Relaxed structures: Mg12PtIn3

One point defect at a time was put into Mg12PtIn3: In vacancy (site 1 of 2); In interstitial; Pt interstitial. The perfect cell has 32 atoms. Its lattice was held, and the atoms relaxed.

A neutral In vacancy (site 1 of 2) in Mg12PtIn3 (P4/mmm), 32-atom cell, relaxed in r2SCAN:
{"group": "I4/mmm", "cell": {"a": 6.204, "c": 34.906}, "sites": [["In", "2b", 0, 0, 0.5], ["In", "4e", 0, 0, 0.1293], ["In", "4e", 0, 0, 0.3709], ["Mg", "4c", 0, 0.5, 0], ["Mg", "4d", 0, 0.5, 0.25], ["Mg", "8g", 0, 0.5, 0.1306], ["Mg", "16m", 0.2493, 0.2493, 0.3038], ["Mg", "16m", 0.2493, 0.2493, 0.0647], ["Pt", "4e", 0, 0, 0.2494]]}

A neutral In vacancy (site 1 of 2) in Mg12PtIn3 (P4/mmm), 32-atom cell, relaxed in PBEsol:
{"group": "I4/mmm", "cell": {"a": 6.174, "c": 35.035}, "sites": [["In", "2b", 0, 0, 0.5], ["In", "4e", 0, 0, 0.1294], ["In", "4e", 0, 0, 0.3708], ["Mg", "4c", 0, 0.5, 0], ["Mg", "4d", 0, 0.5, 0.25], ["Mg", "8g", 0, 0.5, 0.1306], ["Mg", "16m", 0.2488, 0.2488, 0.0643], ["Mg", "16m", 0.2492, 0.2492, 0.3038], ["Pt", "4e", 0, 0, 0.2495]]}

A neutral In interstitial in Mg12PtIn3 (P4/mmm), 32-atom cell, relaxed in r2SCAN:
33
Lattice="-4.3871 4.3871 0 4.3871 4.3871 0 0 -4.3871 -17.4528" pbc="T T T"
In -2.194 -2.03 -17.194
Pt 2.194 -1.847 -17.201
Mg 0.208 0.103 -17.2
Mg 4.18 0.103 -17.2
Mg -2.194 0.262 -15.385
Mg 0.07 -2.066 -15.258
Mg -0.07 2.321 -15.258
Mg 2.194 0.073 -15.123
Mg -0.052 0.043 -13.101
In 2.194 2.248 -13.095
Mg 0.052 4.431 -13.101
In -2.194 2.217 -13.041
Mg 2.194 -0.038 -10.973
Mg -0.007 -2.252 -10.942
Mg -2.194 -0.081 -10.907
Mg 0.007 2.135 -10.942
Mg 0.037 -0.154 -8.793
In -2.194 2.027 -8.812
In 2.194 2.024 -8.779
Mg -0.037 4.233 -8.793
Mg 2.194 4.1 -6.749
Mg -2.194 4.133 -6.633
Mg 0.089 1.955 -6.544
Mg -0.089 6.342 -6.544
In -2.194 1.568 -4.795
In 2.194 2.324 -4.234
Mg 0.428 -0.22 -4.076
Mg -0.428 4.167 -4.076
Pt -2.194 2.667 -2.497
Mg 2.194 4.489 -2.015
Mg 0.213 2.35 -1.75
Mg -0.213 6.737 -1.75
Mg -2.194 4.862 -1.388

A neutral In interstitial in Mg12PtIn3 (P4/mmm), 32-atom cell, relaxed in PBEsol:
33
Lattice="-4.3653 4.3653 0 4.3653 4.3653 0 0 -4.3653 -17.5177" pbc="T T T"
In -2.183 -2.006 -17.271
Pt 2.183 -1.824 -17.263
Mg 0.202 0.118 -17.264
Mg 4.163 0.118 -17.264
Mg -2.183 0.271 -15.44
Mg 0.068 -2.044 -15.316
Mg -0.068 2.321 -15.316
Mg 2.183 0.08 -15.182
Mg -0.051 0.046 -13.149
In -2.183 2.209 -13.087
In 2.183 2.237 -13.145
Mg 0.051 4.411 -13.149
Mg -0.005 -2.247 -10.982
Mg 2.183 -0.044 -11.013
Mg 0.005 2.118 -10.982
Mg -2.183 -0.086 -10.949
Mg 0.041 -0.165 -8.826
In -2.183 2.003 -8.844
In 2.183 2.002 -8.819
Mg -0.041 4.2 -8.826
Mg 2.183 4.069 -6.799
Mg -2.183 4.085 -6.651
Mg 0.09 1.929 -6.56
Mg -0.09 6.295 -6.56
In -2.183 1.506 -4.796
In 2.183 2.343 -4.255
Mg 0.439 -0.215 -4.088
Mg -0.439 4.15 -4.088
Pt -2.183 2.662 -2.523
Mg 2.183 4.474 -2.007
Mg 0.217 2.351 -1.757
Mg -0.217 6.716 -1.757
Mg -2.183 4.849 -1.391

A neutral Pt interstitial in Mg12PtIn3 (P4/mmm), 32-atom cell, relaxed in r2SCAN:
33
Lattice="-4.3871 4.3871 0 4.3871 4.3871 0 0 -4.3871 -17.4528" pbc="T T T"
Mg 4.373 0 -17.436
Mg 1.713 0 -16.28
Mg -0.371 -2.148 -15.742
Mg -0.371 2.148 -15.742
Mg -2.567 0 -15.274
Pt 3.47 0 -14.525
Mg 0.591 0 -13.329
In -1.645 2.16 -12.991
In 2.742 2.227 -12.991
Mg 0.662 4.387 -12.612
Mg 0.461 -2.108 -10.76
Mg 2.608 0 -10.821
Mg 0.461 2.108 -10.76
Mg -1.667 0 -10.71
In -1.903 2.212 -8.575
In 2.484 2.175 -8.575
Mg 0.29 4.387 -8.647
Mg 0.299 0 -8.533
Mg 0.083 2.211 -6.394
Mg -2.097 4.387 -6.364
Mg 2.262 4.387 -6.429
Mg 0.083 6.563 -6.394
Mg -0.179 0 -4.228
In -2.303 2.164 -4.202
In 2.085 2.223 -4.202
Mg -0.074 4.387 -4.166
Mg -2.513 4.387 -2.197
Mg -0.295 2.184 -1.93
Mg -0.295 6.591 -1.93
Mg 1.905 4.387 -1.827
Pt 1.82 2.067 -0.187
Pt 1.82 6.707 -0.187
Mg -0.77 4.387 -0.121

A neutral Pt interstitial in Mg12PtIn3 (P4/mmm), 32-atom cell, relaxed in PBEsol:
33
Lattice="-4.3653 4.3653 0 4.3653 4.3653 0 0 -4.3653 -17.5177" pbc="T T T"
Mg 4.321 0 -17.503
Mg 1.687 0 -16.335
Mg -0.381 -2.134 -15.793
Mg -0.381 2.134 -15.793
Mg -2.581 0 -15.334
Pt 3.429 0 -14.554
Mg 0.646 0 -13.397
In -1.603 2.129 -13.035
In 2.762 2.237 -13.035
Mg 0.681 4.365 -12.661
Mg 2.621 0 -10.86
Mg 0.48 -2.098 -10.802
Mg 0.48 2.098 -10.802
Mg -1.642 0 -10.745
Mg 0.302 4.365 -8.676
Mg 0.311 0 -8.568
In -1.881 2.201 -8.607
In 2.484 2.164 -8.607
Mg 2.258 4.365 -6.458
Mg 0.089 2.199 -6.423
Mg -2.081 4.365 -6.398
Mg 0.089 6.532 -6.423
Mg -0.184 0 -4.247
In -2.299 2.157 -4.22
In 2.067 2.209 -4.22
Mg -0.083 4.365 -4.186
Mg -2.521 4.365 -2.198
Mg -0.318 2.173 -1.938
Mg -0.318 6.558 -1.938
Mg 1.869 4.365 -1.83
Pt 1.79 2.059 -0.192
Pt 1.79 6.672 -0.192
Mg -0.786 4.365 -0.114
